Relaxed structures: HfZrN2

In HfZrN2, one N atom in 16 (next to 2 Hf and 4 Zr) was replaced by C or As. All runs used one cell of 32 atoms, in which the atoms and the lattice relaxed.

As substituting for N (next to 2 Hf and 4 Zr) in HfZrN2 (P4/mmm), 1 in 16, relaxed in PBEsol (VASP):
{"group": "I4/mmm", "cell": {"a": 9.175, "c": 9.171}, "sites": [["As", "2b", 0, 0, 0.5], ["Hf", "4d", 0, 0.5, 0.25], ["Hf", "4e", 0, 0, 0.2304], ["Hf", "8f", 0.25, 0.25, 0.25], ["N", "2a", 0, 0, 0], ["N", "4c", 0, 0.5, 0], ["N", "8h", 0.249, 0.249, 0], ["N", "16n", 0, 0.2514, 0.2487], ["Zr", "8i", 0, 0.25, 0], ["Zr", "8j", 0, 0.2693, 0.5]]}
